Computed properties of Ta2NbAsO10 (Amm2)

This crystal was modelled from Ta2NbVO10 (Amm2; itself made from Ta2O5 by substitution) by replacing V by As.

Method
We optimised the atoms and lattice with plane-wave PBE, keeping the symmetry. We then ran the hybrid PBE0 and r2SCAN+D3(BJ) on the result. For comparison we relaxed it with the machine-learned potential PET-MAD-S 1.6.

Computing times, on virtual CPUs of a shared Intel Xeon (Granite Rapids) server
Method | k-points | One run
PBE | 4×5×5 | 1.7 min on 1 CPU
r2SCAN+D3(BJ) | 4×5×5 | 92 s on 1 CPU
PBE0 | 2×3×3 | 5.6 min on 1 CPU
PET-MAD-S 1.6 | n/a | under 1 s on 1 CPU
One run is the wall time to compute the 14-atom cell from scratch, at fixed geometry with those k-points, plus any analysis of its bands, orbitals and charges, which differs between methods.

The PBE0 k-mesh misses a band edge, which was reached by a step of 0.15 eV along the PBE bands.

Properties
Property | Method and value
Band gap (eV) | PBE gives 3.10, PBE0 gives 5.45, r2SCAN+D3(BJ) gives 3.56
Formation energy (eV/atom) | PBE gives −2.290
Volume per atom (Å³) | PBE gives 16.36, PET-MAD-S 1.6 gives 15.90
Harmonic-mean electron mass (m_e) | r2SCAN+D3(BJ) gives 1.785

In PBE the gap is indirect; the valence edge is mainly O p; the conduction edge is mainly Ta d, Nb d and O p.

Stability
At 0 K, PET-MAD-S 1.6 finds it unstable against strain.

Structure
The crystal is orthorhombic (Amm2). Its primitive cell in POSCAR format:
Ta2NbAsO10
1.0
7.0228 0 0
0 3.517 4.6378
0 -3.517 4.6378
O As Nb Ta
10 1 1 2
Direct
0 0.9814 0.9814
0.715 0.185 0.185
0.285 0.185 0.185
0 0.0696 0.521
0 0.521 0.0696
0.5 0.5108 0.5108
0.2112 0.7003 0.7003
0.7888 0.7003 0.7003
0.5 0.6043 0.0442
0.5 0.0442 0.6043
0 0.7937 0.7937
0 0.1897 0.1897
0.5 0.7135 0.7135
0.5 0.3012 0.3012

Ta has 5 O at 1.86 to 2.03 Å; Nb has 5 O at 1.87 to 2.00 Å; As has 5 O at 1.72 to 1.93 Å.